Monoclinic In2CuSn from first principles

The starting structure is that of In (I4/mmm), with 1/4 of the In replaced by Cu and 1/4 of the In replaced by Sn in one ordered arrangement.

How was it computed?
The geometry is from PBEsol (GPAW, 550 eV cutoff) under symmetry constraints.

Computing times, on virtual CPUs of a shared server
Method | k-points | One run
PBEsol (GPAW) | 14×14×4 | 2.4 min on 8 CPUs
r2SCAN+D3(BJ) (VASP) | 14×14×4 | not given
One run is the wall time to compute the 4-atom cell from scratch, at fixed geometry with those k-points, plus any analysis of its bands, orbitals and charges, which differs between methods.

A machine-learned potential finds that this structure, once disturbed, distorts and gains at least 57 meV per atom. The density of states is a broadened average over interpolated bands, and can be 20% or more from the value at the Fermi level itself. The Fermi velocity is from interpolated bands, which at times puts it 10 to 20% too low. The k-mesh alone can make changes of about 3% in the density of states, so its trend here is hardly resolved.

What does the calculation predict?
Formation energy (eV/atom): PBEsol gives 0.087
Volume per atom (Å³): PBEsol gives 21.77
Density of states at E_F (states/eV per atom): PBEsol gives 0.39
Mean Fermi velocity (10⁵ m/s): PBEsol gives 11.1

It has no band gap in PBEsol. The machine-learned potential SevenNet-0 has no result, as it relaxes the crystal to another structure.

What is known of its stability?
In PBEsol it is unstable against its elements.

Where are the atoms?
The crystal is monoclinic (C2/m). Its primitive cell in fractional coordinates:
a, b, c = 3.313, 3.313, 9.66 Å; α, β, γ = 106.3°, 106.3°, 60.3°
Cu 0 0 0.5
In 0.7834 0.7834 0.7073
In 0.2166 0.2166 0.2927
Sn 0.5 0.5 0